Relaxed structures from a DFT study of interstitial F in Y2O3 (Ia-3)

They can include metastable forms and reference structures, such as a clean host or a free molecule. Learned potentials proposed many of the starting structures, and made any amorphous part.

A periodic cell (FO96Y64, atomic moments summing to 0.9 μB), relaxed in r2SCAN:
161
Lattice="-10.6087 -10.6087 0 -10.6087 0 -10.6087 0 -10.6087 -10.6087" pbc="T T T"
Y -15.925 -15.902 -21.19
O -12.108 -11.991 -20.169
O -14.864 -14.421 -19.832
O -17.295 -16.954 -19.709
Y -13.596 -15.922 -18.562
Y -12.928 -10.619 -18.551
Y -15.915 -13.289 -18.217
Y -10.61 -7.961 -18.215
O -17.286 -14.877 -17.379
O -14.556 -11.671 -17.367
O -9.234 -9.576 -17.414
O -16.956 -19.733 -17.292
O -14.844 -17.436 -17.302
O -11.64 -12.101 -17.299
O -14.404 -14.559 -16.958
O -19.729 -17.304 -16.945
O -12.111 -9.245 -16.939
Y -13.258 -18.235 -15.907
Y -15.908 -15.961 -15.919
Y -21.204 -15.913 -15.911
Y -10.612 -15.911 -15.909
Y -13.215 -12.95 -15.917
Y -10.593 -10.62 -15.907
Y -7.955 -8.32 -15.912
Y -18.511 -13.583 -15.805
Y -15.928 -10.746 -15.841
O -14.422 -19.856 -14.868
O -17.401 -17.35 -14.867
O -12.08 -14.556 -14.861
O -9.096 -11.998 -14.864
O -14.495 -9.233 -14.837
O -11.625 -17.43 -14.541
O -16.9 -14.586 -14.515
O -14.691 -12.146 -14.518
O -17.371 -11.87 -14.459
O -9.56 -9.126 -14.528
O -11.658 -6.81 -14.528
O -14.518 -16.991 -14.417
O -19.836 -14.882 -14.386
O -9.222 -14.882 -14.423
O -11.93 -11.649 -14.408
O -6.68 -9.593 -14.415
Y -15.911 -18.584 -13.601
Y -10.593 -13.271 -13.593
Y -18.205 -15.948 -13.259
Y -12.92 -15.925 -13.254
Y -13.573 -10.618 -13.256
Y -8.296 -10.62 -13.251
Y -3.015 -10.617 -13.251
Y -12.9 -5.299 -13.25
Y -15.967 -13.226 -13.008
Y -10.593 -18.587 -12.912
Y -5.311 -13.265 -12.905
Y -10.598 -7.964 -12.914
O -11.989 -20.186 -12.102
O -9.226 -16.969 -12.099
O -14.54 -14.872 -12.119
O -6.683 -11.653 -12.083
O -11.973 -9.561 -12.094
O -9.227 -6.367 -12.086
O -11.65 -14.431 -11.985
O -20.179 -12.123 -12.011
O -9.56 -12.113 -11.977
O -17.298 -11.582 -12.033
O -14.852 -9.095 -11.979
O -4.268 -9.126 -11.969
O -6.344 -6.815 -11.973
O -11.665 -3.815 -11.979
O -17.411 -14.522 -11.663
O -14.431 -11.976 -11.661
O -12.096 -17.307 -11.648
O -6.806 -14.533 -11.643
O -3.821 -11.998 -11.639
O -9.104 -9.24 -11.638
O -12.095 -6.683 -11.647
Y -10.609 -21.214 -10.608
Y -7.962 -18.236 -10.602
Y -15.908 -15.905 -10.623
Y -10.609 -15.919 -10.601
Y -13.278 -13.607 -10.628
Y -18.56 -12.921 -10.605
Y -7.96 -12.92 -10.592
Y -15.888 -10.601 -10.59
Y -10.606 -10.621 -10.605
Y -5.309 -10.617 -10.588
Y -13.247 -8.295 -10.601
Y -2.657 -8.307 -10.601
Y -7.952 -7.62 -10.593
Y -10.599 -5.303 -10.616
Y -13.264 -3 -10.601
O -9.116 -14.541 -9.551
O -12.106 -11.994 -9.576
O -17.398 -9.228 -9.559
O -14.419 -6.679 -9.571
O -3.82 -6.696 -9.553
O -9.111 -3.922 -9.569
O -6.797 -9.233 -9.524
O -9.567 -17.417 -9.223
O -14.872 -14.426 -9.234
O -16.954 -12.104 -9.231
O -6.346 -12.112 -9.223
O -11.646 -9.119 -9.234
O -1.051 -9.129 -9.22
O -9.567 -6.79 -9.227
O -11.99 -14.877 -9.113
O -9.237 -11.654 -9.102
O -14.526 -9.553 -9.11
O -3.933 -9.573 -9.091
O -6.678 -6.354 -9.1
O -11.98 -4.268 -9.115
O -9.229 -1.049 -9.127
Y -10.609 -13.272 -8.282
Y -15.914 -7.957 -8.298
Y -5.306 -7.969 -8.265
Y -10.609 -2.652 -8.306
Y -18.219 -10.61 -7.962
Y -12.925 -10.621 -7.969
Y -8.297 -5.292 -7.97
Y -2.997 -5.308 -7.959
Y -8.302 -15.905 -7.926
Y -7.628 -10.611 -7.943
Y -10.624 -7.954 -7.631
Y -5.305 -2.654 -7.621
O -14.546 -11.656 -6.804
O -9.247 -9.539 -6.802
O -1.385 -6.359 -6.787
O -11.977 -6.347 -6.797
O -6.684 -4.264 -6.798
O -9.558 -14.418 -6.657
O -11.679 -12.1 -6.692
O -4.263 -6.802 -6.665
O -9.567 -3.811 -6.685
O -6.361 -9.144 -6.585
O -6.823 -12.016 -6.41
O -12.127 -9.224 -6.377
O -9.109 -6.67 -6.358
O -3.817 -3.927 -6.355
O -6.804 -1.386 -6.357
Y -13.279 -12.916 -5.309
Y -10.659 -10.604 -5.322
Y -7.998 -8.233 -5.345
Y -2.653 -7.63 -5.304
Y -5.306 -5.288 -5.314
Y -7.955 -3 -5.304
Y -5.311 -0.009 -5.306
O -9.317 -12.035 -4.337
O -1.507 -3.934 -4.267
O -6.777 -6.676 -4.248
O -9.508 -9.141 -3.938
O -6.348 -3.814 -3.921
O -4.284 -1.507 -3.924
O -12.043 -11.645 -3.815
O -3.906 -6.315 -3.81
F -6.715 -9.328 -3.671
Y -10.658 -13.277 -3.02
Y -5.21 -7.839 -2.937
Y -8.356 -10.747 -2.707
Y -7.617 -5.296 -2.641
O -3.932 -4.276 -1.487
O -6.34 -6.779 -1.359
O -9.113 -9.252 -1.047

A periodic cell (FO48Y32, charge +1), relaxed in HSE06:
81
Lattice="0 0 -10.6087 0 10.6087 0 10.6087 0 0" pbc="T T T"
Y 5.332 0.047 -10.581
Y 10.574 0.054 -10.574
Y 7.96 2.363 -10.601
Y 2.672 3.065 -10.584
Y 0.015 5.361 -10.607
Y 2.668 8.357 -10.594
O 6.792 3.97 -9.566
O 1.499 6.741 -9.571
O 3.829 1.434 -9.535
O 9.101 9.278 -9.548
O 9.553 1.542 -9.215
O 1.052 3.877 -9.227
O 6.373 6.832 -9.249
O 4.279 9.154 -9.243
O 6.696 1.107 -9.093
O 3.936 4.31 -9.118
O 9.242 6.397 -9.128
O 1.377 9.61 -9.121
Y 5.312 2.697 -8.288
Y 0.005 8.001 -8.297
Y 2.998 0.033 -7.967
Y 8.3 0.048 -7.957
Y 7.634 5.344 -7.972
Y 2.31 5.354 -7.985
Y 10.607 2.719 -7.637
Y 5.333 7.979 -7.647
O 1.368 1.114 -6.796
O 9.244 4.3 -6.795
O 3.973 6.343 -6.82
O 6.688 9.607 -6.779
O 6.388 3.834 -6.688
O 1.054 6.82 -6.703
O 9.582 9.189 -6.67
O 4.247 1.511 -6.615
O 3.845 9.222 -6.463
O 1.503 3.976 -6.356
O 6.833 6.721 -6.362
O 9.126 1.433 -6.341
Y 2.617 2.409 -5.354
Y 2.756 7.544 -5.361
Y 10.567 0.122 -5.333
Y 7.969 3.035 -5.307
Y 5.353 5.318 -5.323
Y 0.004 5.356 -5.312
Y 7.983 8.335 -5.304
Y 5.306 10.549 -5.349
O 6.741 1.411 -4.265
O 3.858 3.903 -4.25
O 1.499 9.288 -4.35
O 9.141 6.728 -4.249
O 1.132 1.532 -3.893
O 9.586 3.851 -3.927
O 4.351 6.72 -3.935
O 2.903 9.178 -3.907
O 6.363 9.156 -3.935
O 6.732 4.301 -3.809
O 1.407 6.401 -3.828
O 9.286 9.606 -3.814
F 3.959 1.153 -3.715
Y 5.411 2.785 -2.96
Y 10.604 7.953 -2.975
Y 7.617 0.044 -2.652
Y 3.025 5.34 -2.657
Y 8.318 5.358 -2.642
Y 2.261 0.079 -2.472
Y 0.004 2.721 -2.285
Y 5.264 8.018 -2.324
O 9.234 1.096 -1.492
O 1.397 4.313 -1.486
O 6.684 6.407 -1.507
O 6.373 1.546 -1.38
O 4.285 3.868 -1.376
O 9.578 6.848 -1.384
O 1.037 9.194 -1.393
O 3.936 9.703 -1.408
O 3.813 6.751 -1.06
O 6.799 9.277 -1.064
O 9.128 3.981 -1.041
O 1.455 1.465 -0.95
Y 5.318 5.364 0
Y 7.952 7.662 -0.012

A periodic cell (FO48Y32, net moment 1 μB), relaxed in HSE06:
81
Lattice="0 0 -10.6087 0 10.6087 0 10.6087 0 0" pbc="T T T"
Y 5.316 0.052 -10.593
Y 7.965 2.356 -10.601
Y 2.653 3.033 -10.599
Y 5.3 5.377 -10.605
Y 2.661 8.353 -10.6
O 6.788 3.969 -9.564
O 1.496 6.735 -9.565
O 9.112 9.274 -9.575
O 3.821 1.433 -9.528
O 9.562 1.528 -9.23
O 1.044 3.865 -9.227
O 6.354 6.842 -9.234
O 4.265 9.164 -9.232
O 6.684 1.099 -9.104
O 3.927 4.309 -9.101
O 9.233 6.391 -9.123
O 1.379 9.611 -9.125
Y 5.303 2.693 -8.281
Y 0.005 8 -8.302
Y 2.991 0.048 -7.953
Y 8.287 0.035 -7.964
Y 7.618 5.346 -7.965
Y 2.308 5.377 -7.952
Y 10.591 2.705 -7.63
Y 5.299 7.983 -7.623
O 1.363 1.119 -6.816
O 9.232 4.306 -6.79
O 3.928 6.393 -6.778
O 6.658 9.595 -6.773
O 6.371 3.835 -6.687
O 1.049 6.846 -6.675
O 9.552 9.174 -6.71
O 4.246 1.511 -6.601
O 9.087 1.427 -6.367
O 1.492 3.98 -6.359
O 6.802 6.715 -6.365
O 3.792 9.252 -6.416
Y 2.611 2.411 -5.356
Y 10.58 0.048 -5.325
Y 7.962 3.029 -5.308
Y 5.309 5.327 -5.328
Y 0.012 5.362 -5.307
Y 7.985 8.326 -5.321
Y 5.297 10.528 -5.257
Y 2.704 7.682 -5.214
O 3.84 3.927 -4.256
O 9.13 6.714 -4.264
O 1.316 9.229 -4.335
O 6.724 1.418 -4.233
O 1.109 1.513 -3.939
O 9.585 3.838 -3.929
O 4.312 6.688 -3.912
O 6.5 9.123 -3.918
O 3.843 9.408 -3.866
O 6.725 4.315 -3.817
O 1.394 6.386 -3.796
O 9.229 9.631 -3.821
F 3.902 1.312 -3.672
Y 10.575 7.991 -3.02
Y 5.404 2.81 -2.948
Y 2.251 10.525 -2.697
Y 7.623 0.037 -2.648
Y 3.011 5.329 -2.649
Y 8.321 5.356 -2.641
Y 5.255 8.035 -2.392
Y 0.026 2.681 -2.305
O 9.242 1.091 -1.491
O 1.388 4.286 -1.48
O 6.679 6.388 -1.502
O 6.363 1.559 -1.367
O 4.275 3.874 -1.358
O 9.557 6.835 -1.377
O 1.047 9.147 -1.404
O 3.919 9.674 -1.435
O 3.806 6.753 -1.06
O 6.776 9.28 -1.052
O 1.498 1.408 -1.039
O 9.131 3.963 -1.045
Y 0.003 0.046 -0.002
Y 0.008 5.352 -0.004
Y 7.941 7.66 -0.019

A periodic cell (FO48Y32, charge -1), relaxed in HSE06:
81
Lattice="0 0 -10.6087 0 10.6087 0 10.6087 0 0" pbc="T T T"
Y 0.097 0.097 -10.517
Y 2.589 2.951 -10.545
O 3.957 1.402 -9.631
O 6.789 3.932 -9.574
O 1.487 6.69 -9.586
O 9.138 9.25 -9.566
F 1.45 1.449 -9.164
O 9.451 1.516 -9.217
O 0.984 3.956 -9.214
O 6.336 6.805 -9.237
O 4.257 9.134 -9.241
O 6.688 1.028 -9.125
O 3.904 4.254 -9.111
O 9.21 6.363 -9.132
O 1.398 9.45 -9.097
Y 5.319 2.645 -8.324
Y 10.6 7.951 -8.305
Y 8.294 0.001 -7.965
Y 2.952 0.069 -8.024
Y 2.288 5.319 -7.97
Y 7.614 5.305 -7.965
Y 0.068 2.591 -7.663
Y 5.282 7.972 -7.618
O 9.24 4.255 -6.818
O 3.922 6.357 -6.797
O 6.674 9.561 -6.801
O 1.402 0.984 -6.657
O 4.253 1.505 -6.709
O 6.358 3.819 -6.691
O 1.04 6.79 -6.682
O 9.55 9.107 -6.68
O 9.133 1.374 -6.358
O 1.504 3.905 -6.361
O 6.79 6.684 -6.356
O 3.797 9.24 -6.36
Y 5.292 0.001 -5.327
Y 2.645 2.29 -5.294
Y 7.972 2.996 -5.333
Y 0 5.288 -5.322
Y 5.298 5.299 -5.316
Y 2.649 7.614 -5.31
Y 7.949 8.297 -5.309
Y 10.601 10.602 -5.29
O 6.805 1.378 -4.278
O 3.818 3.924 -4.256
O 9.119 6.678 -4.275
O 1.482 9.209 -4.252
O 1.028 1.488 -3.925
O 9.56 3.812 -3.941
O 4.257 6.79 -3.93
O 6.34 9.12 -3.936
O 3.932 1.041 -3.824
O 6.684 4.258 -3.825
O 1.377 6.337 -3.811
O 9.218 9.542 -3.803
Y 5.305 2.65 -3
Y 0 7.96 -2.989
Y 7.626 0.001 -2.655
Y 8.297 5.306 -2.664
Y 2.309 10.6 -2.665
Y 2.994 5.282 -2.642
Y 0.001 2.649 -2.32
Y 5.305 7.95 -2.317
O 9.25 1.048 -1.475
O 1.372 4.256 -1.481
O 6.678 6.341 -1.496
O 3.934 9.55 -1.508
O 6.363 1.482 -1.405
O 4.254 3.797 -1.375
O 9.542 6.812 -1.396
O 1.047 9.138 -1.364
O 1.516 1.397 -1.163
O 9.106 3.934 -1.064
O 3.811 6.674 -1.055
O 6.811 9.219 -1.073
Y 7.95 2.309 -0.013
Y 5.286 5.292 -0.004
Y 10.601 5.325 -0.013
Y 7.958 7.626 -0.005
Y 2.649 8.294 -0.005
Y 5.325 10.601 -0.013

A periodic cell (FO48Y32, net moment 1 μB), relaxed in HSE06:
81
Lattice="0 0 -10.6087 0 10.6087 0 10.6087 0 0" pbc="T T T"
Y 0.095 0.097 -10.52
O 3.959 1.393 -9.641
O 6.79 3.931 -9.574
O 1.488 6.556 -9.559
O 9.142 9.252 -9.561
O 9.463 1.538 -9.202
O 1.003 4.043 -9.247
O 9.213 6.359 -9.16
O 6.339 6.806 -9.238
O 4.251 9.127 -9.245
O 6.695 1.025 -9.129
F 1.439 1.608 -9.147
O 3.904 4.244 -9.112
O 1.395 9.425 -9.101
Y 5.324 2.638 -8.323
Y 10.58 7.937 -8.284
Y 2.947 0.072 -8.022
Y 7.615 5.303 -7.967
Y 8.293 10.604 -7.97
Y 2.38 5.313 -7.86
Y 0.018 2.558 -7.58
Y 5.299 7.987 -7.621
O 9.245 4.249 -6.814
O 3.946 6.372 -6.78
O 6.681 9.566 -6.801
O 1.39 0.97 -6.656
O 4.247 1.498 -6.714
O 6.36 3.819 -6.693
O 1.066 6.785 -6.677
O 9.554 9.098 -6.683
O 1.504 3.893 -6.375
O 6.797 6.684 -6.359
O 3.801 9.245 -6.369
O 9.142 1.373 -6.35
Y 5.296 0 -5.327
Y 2.651 2.274 -5.291
Y 7.961 2.996 -5.323
Y 5.315 5.301 -5.307
Y 10.607 5.295 -5.31
Y 2.66 7.635 -5.295
Y 7.947 8.299 -5.309
Y -0.001 10.586 -5.279
O 6.805 1.377 -4.28
O 3.818 3.921 -4.267
O 9.12 6.678 -4.279
O 1.484 9.212 -4.242
O 1.031 1.48 -3.923
O 9.559 3.814 -3.942
O 4.261 6.789 -3.928
O 6.34 9.12 -3.937
O 3.933 1.033 -3.821
O 6.682 4.255 -3.83
O 1.377 6.342 -3.809
O 9.219 9.544 -3.805
Y 5.308 2.639 -3.008
Y 0.001 7.971 -3
Y 7.626 0.001 -2.654
Y 2.996 5.287 -2.658
Y 8.274 5.308 -2.692
Y 2.312 10.598 -2.657
Y 0.004 2.638 -2.329
Y 5.307 7.952 -2.32
O 9.258 1.045 -1.465
O 1.369 4.256 -1.484
O 6.675 6.345 -1.498
O 3.922 9.534 -1.491
O 6.364 1.481 -1.405
O 4.265 3.8 -1.386
O 9.523 6.827 -1.417
O 1.05 9.123 -1.353
O 1.527 1.393 -1.155
O 9.096 3.938 -1.08
O 3.808 6.666 -1.051
O 6.806 9.222 -1.075
Y 10.518 5.364 -0.132
Y 7.945 2.303 -0.011
Y 2.672 2.946 -0.007
Y 5.301 5.298 -0.004
Y 7.941 7.643 -0.003
Y 2.673 8.287 -0.021
Y 5.33 10.598 -0.011

A periodic cell (FO48Y32, charge +1), relaxed in DD-RSH-CAM:
81
Lattice="0 0 -10.6087 0 10.6087 0 10.6087 0 0" pbc="T T T"
Y 5.332 0.047 -10.58
Y 10.576 0.054 -10.574
Y 7.961 2.358 -10.602
Y 2.671 3.07 -10.581
Y 0.016 5.359 -10.606
Y 2.67 8.362 -10.597
O 6.786 3.965 -9.563
O 1.496 6.744 -9.569
O 3.838 1.438 -9.533
O 9.111 9.275 -9.546
O 9.552 1.535 -9.211
O 1.054 3.883 -9.22
O 6.377 6.828 -9.244
O 4.276 9.16 -9.24
O 6.702 1.108 -9.098
O 3.936 4.308 -9.123
O 9.24 6.4 -9.134
O 1.381 9.605 -9.126
Y 5.314 2.698 -8.291
Y 0.008 7.999 -8.3
Y 3.002 0.033 -7.969
Y 8.306 0.047 -7.958
Y 7.633 5.344 -7.972
Y 2.309 5.355 -7.983
Y 0.001 2.716 -7.63
Y 5.332 7.981 -7.642
O 1.37 1.111 -6.788
O 9.242 4.296 -6.789
O 3.97 6.348 -6.814
O 6.696 9.605 -6.776
O 6.391 3.841 -6.691
O 1.058 6.811 -6.707
O 9.579 9.193 -6.674
O 4.244 1.503 -6.622
O 3.857 9.223 -6.462
O 1.5 3.971 -6.356
O 6.826 6.724 -6.366
O 9.13 1.435 -6.342
Y 2.618 2.402 -5.352
Y 2.755 7.545 -5.358
Y 5.32 10.555 -5.357
Y 10.564 0.119 -5.332
Y 7.972 3.04 -5.309
Y 5.353 5.322 -5.323
Y 0.007 5.357 -5.309
Y 7.984 8.338 -5.302
O 6.739 1.415 -4.263
O 1.47 9.27 -4.342
O 3.862 3.9 -4.246
O 9.146 6.731 -4.244
O 1.134 1.525 -3.892
O 9.584 3.856 -3.922
O 4.345 6.722 -3.932
O 2.844 9.189 -3.926
O 6.362 9.164 -3.933
O 6.733 4.297 -3.814
O 1.409 6.4 -3.831
O 9.275 9.6 -3.82
F 3.963 1.153 -3.724
Y 5.409 2.783 -2.966
Y 10.602 7.953 -2.976
Y 7.614 0.044 -2.651
Y 3.03 5.342 -2.657
Y 8.321 5.355 -2.643
Y 2.263 0.086 -2.471
Y 0.004 2.721 -2.281
Y 5.269 8.018 -2.321
O 9.231 1.098 -1.485
O 1.403 4.309 -1.478
O 6.69 6.41 -1.5
O 6.374 1.54 -1.383
O 4.282 3.874 -1.379
O 9.575 6.84 -1.387
O 1.042 9.206 -1.397
O 3.935 9.7 -1.407
O 3.823 6.756 -1.063
O 6.793 9.274 -1.066
O 1.45 1.473 -0.951
O 9.135 3.976 -1.044
Y 5.319 5.363 -0.002
Y 7.954 7.657 -0.01

A periodic cell (FO48Y32, net moment 1 μB), relaxed in DD-RSH-CAM:
81
Lattice="0 0 -10.6087 0 10.6087 0 10.6087 0 0" pbc="T T T"
Y 0.002 0.048 -10.607
Y 5.312 0.048 -10.596
Y 7.963 2.351 -10.602
Y 2.652 3.039 -10.597
Y 5.303 5.373 -10.606
Y 2.664 8.356 -10.599
O 6.783 3.965 -9.56
O 1.489 6.736 -9.56
O 9.12 9.27 -9.57
O 3.827 1.437 -9.527
O 9.558 1.522 -9.225
O 1.044 3.87 -9.222
O 6.355 6.833 -9.232
O 4.263 9.169 -9.228
O 6.688 1.1 -9.108
O 3.923 4.307 -9.111
O 9.228 6.392 -9.129
O 1.382 9.608 -9.13
Y 5.302 2.696 -8.288
Y 0.003 7.998 -8.306
Y 2.995 0.046 -7.953
Y 8.294 0.034 -7.964
Y 7.613 5.347 -7.964
Y 2.304 5.372 -7.953
Y 10.591 2.703 -7.625
Y 5.297 7.984 -7.622
O 1.366 1.12 -6.807
O 9.227 4.301 -6.785
O 3.924 6.392 -6.773
O 6.664 9.591 -6.769
O 6.372 3.842 -6.689
O 1.049 6.834 -6.682
O 9.551 9.179 -6.709
O 4.241 1.508 -6.606
O 9.095 1.429 -6.365
O 1.486 3.973 -6.357
O 6.794 6.718 -6.365
O 3.8 9.25 -6.425
Y 2.611 2.407 -5.357
Y 10.585 0.045 -5.319
Y 7.963 3.034 -5.307
Y 5.308 5.33 -5.325
Y 0.01 5.361 -5.308
Y 7.981 8.331 -5.317
Y 5.303 10.533 -5.277
Y 2.701 7.676 -5.227
O 3.844 3.925 -4.254
O 9.137 6.719 -4.261
O 1.326 9.231 -4.324
O 6.717 1.42 -4.235
O 1.117 1.508 -3.932
O 9.582 3.847 -3.924
O 4.306 6.694 -3.911
O 6.487 9.134 -3.918
O 3.842 9.421 -3.887
O 6.725 4.31 -3.82
O 1.398 6.389 -3.808
O 9.224 9.625 -3.827
F 3.903 1.309 -3.686
Y 5.401 2.805 -2.956
Y 10.582 7.992 -3.021
Y 2.256 10.53 -2.681
Y 7.619 0.037 -2.65
Y 3.013 5.333 -2.649
Y 8.324 5.355 -2.64
Y 5.255 8.033 -2.378
Y 0.023 2.681 -2.299
O 9.237 1.091 -1.483
O 1.391 4.285 -1.475
O 6.683 6.392 -1.494
O 6.364 1.552 -1.373
O 4.272 3.879 -1.366
O 9.555 6.829 -1.382
O 1.051 9.158 -1.404
O 3.916 9.665 -1.421
O 3.815 6.753 -1.061
O 6.773 9.275 -1.057
O 1.486 1.415 -1.035
O 9.136 3.96 -1.046
Y 0.007 5.352 -0.003
Y 7.943 7.656 -0.017

A periodic cell (FO48Y32, charge -1), relaxed in DD-RSH-CAM:
81
Lattice="0 0 -10.6087 0 10.6087 0 10.6087 0 0" pbc="T T T"
Y 0.098 0.099 -10.517
Y 2.589 2.944 -10.541
O 3.963 1.401 -9.626
O 6.78 3.928 -9.571
O 1.48 6.692 -9.583
O 9.145 9.247 -9.561
F 1.447 1.448 -9.167
O 9.449 1.51 -9.217
O 0.988 3.964 -9.213
O 6.34 6.795 -9.234
O 4.253 9.144 -9.236
O 6.693 1.032 -9.134
O 3.901 4.251 -9.12
O 9.205 6.367 -9.14
O 1.397 9.45 -9.105
Y 5.316 2.643 -8.332
Y 10.603 7.952 -8.313
Y 8.3 0.005 -7.967
Y 2.943 0.074 -8.025
Y 2.283 5.317 -7.971
Y 7.611 5.302 -7.965
Y 0.073 2.589 -7.67
Y 5.284 7.973 -7.616
O 9.234 4.251 -6.806
O 3.92 6.361 -6.789
O 6.678 9.56 -6.793
O 1.4 0.987 -6.651
O 4.251 1.494 -6.714
O 6.36 3.824 -6.695
O 1.042 6.781 -6.687
O 9.549 9.116 -6.685
O 9.143 1.379 -6.361
O 1.494 3.901 -6.364
O 6.782 6.688 -6.358
O 3.808 9.235 -6.364
Y 5.291 0 -5.327
Y 2.643 2.283 -5.3
Y 7.973 2.999 -5.329
Y 0 5.288 -5.323
Y 5.298 5.298 -5.316
Y 2.648 7.611 -5.311
Y 7.952 8.303 -5.311
Y 10.605 10.603 -5.292
O 6.794 1.38 -4.274
O 3.823 3.92 -4.254
O 9.126 6.682 -4.27
O 1.474 9.207 -4.247
O 1.032 1.481 -3.921
O 9.56 3.822 -3.936
O 4.257 6.783 -3.928
O 6.345 9.127 -3.933
O 3.927 1.043 -3.834
O 6.686 4.256 -3.832
O 1.381 6.34 -3.82
O 9.216 9.542 -3.812
Y 5.302 2.649 -3.004
Y 0.001 7.961 -2.992
Y 7.621 0 -2.653
Y 8.302 5.303 -2.663
Y 2.302 10.604 -2.661
Y 3 5.285 -2.641
Y 0.004 2.647 -2.314
Y 5.303 7.952 -2.312
O 9.246 1.053 -1.469
O 1.379 4.254 -1.471
O 6.682 6.346 -1.488
O 3.929 9.548 -1.498
O 6.367 1.475 -1.409
O 4.251 3.809 -1.38
O 9.542 6.801 -1.399
O 1.052 9.145 -1.368
O 1.509 1.398 -1.165
O 9.116 3.93 -1.066
O 3.821 6.679 -1.054
O 6.801 9.216 -1.072
Y 7.952 2.302 -0.013
Y 5.287 5.291 -0.005
Y 10.603 5.323 -0.009
Y 7.961 7.622 -0.006
Y 2.646 8.3 0
Y 5.322 10.607 -0.011

A periodic cell (FO48Y32, net moment 1 μB), relaxed in DD-RSH-CAM:
81
Lattice="0 0 -10.6087 0 10.6087 0 10.6087 0 0" pbc="T T T"
Y 0.098 0.104 -10.511
O 3.965 1.395 -9.643
O 6.781 3.929 -9.571
O 1.478 6.58 -9.555
O 9.145 9.246 -9.558
O 9.462 1.528 -9.194
O 0.963 3.986 -9.249
O 9.211 6.359 -9.168
O 6.342 6.803 -9.235
O 4.249 9.138 -9.239
O 6.7 1.026 -9.133
F 1.441 1.64 -9.141
O 3.891 4.236 -9.124
O 1.398 9.455 -9.108
Y 5.326 2.64 -8.328
Y 10.598 7.94 -8.304
Y 2.947 0.079 -8.025
Y 7.611 5.3 -7.969
Y 8.3 10.597 -7.968
Y 2.365 5.331 -7.886
Y 0.006 2.536 -7.553
Y 5.291 7.985 -7.617
O 9.237 4.243 -6.801
O 3.933 6.363 -6.783
O 6.682 9.558 -6.798
O 4.24 1.497 -6.718
O 6.361 3.824 -6.697
O 1.064 6.778 -6.679
O 9.55 9.095 -6.684
O 1.389 0.972 -6.647
O 1.499 3.891 -6.392
O 6.788 6.689 -6.363
O 3.808 9.24 -6.366
O 9.144 1.369 -6.343
Y 5.296 0.001 -5.33
Y 2.65 2.277 -5.288
Y 7.958 3.002 -5.321
Y 0.001 5.291 -5.309
Y 5.316 5.3 -5.31
Y 2.653 7.627 -5.301
Y 7.945 8.302 -5.306
Y 10.607 10.578 -5.276
O 6.796 1.384 -4.275
O 3.828 3.919 -4.266
O 9.127 6.679 -4.277
O 1.479 9.205 -4.237
O 1.033 1.471 -3.918
O 9.556 3.818 -3.939
O 4.256 6.785 -3.93
O 6.342 9.131 -3.932
O 3.93 1.036 -3.833
O 6.686 4.253 -3.835
O 1.381 6.345 -3.813
O 9.217 9.539 -3.808
Y 5.308 2.637 -3.015
Y 0.001 7.971 -3.002
Y 7.624 0.003 -2.652
Y 3.003 5.287 -2.662
Y 8.283 5.305 -2.688
Y 2.311 10.595 -2.654
Y 0.008 2.644 -2.325
Y 5.306 7.952 -2.317
O 9.258 1.058 -1.455
O 1.38 4.252 -1.478
O 6.679 6.346 -1.491
O 3.923 9.532 -1.487
O 6.369 1.477 -1.41
O 4.267 3.804 -1.39
O 9.529 6.82 -1.42
O 1.054 9.13 -1.355
O 1.526 1.394 -1.153
O 9.114 3.943 -1.075
O 3.817 6.669 -1.058
O 6.803 9.216 -1.077
Y 10.544 5.389 -0.133
Y 7.947 2.304 -0.008
Y 2.69 2.942 -0.02
Y 5.301 5.302 -0.003
Y 7.944 7.634 -0.005
Y 2.664 8.286 -0.006
Y 5.332 10.596 -0.014
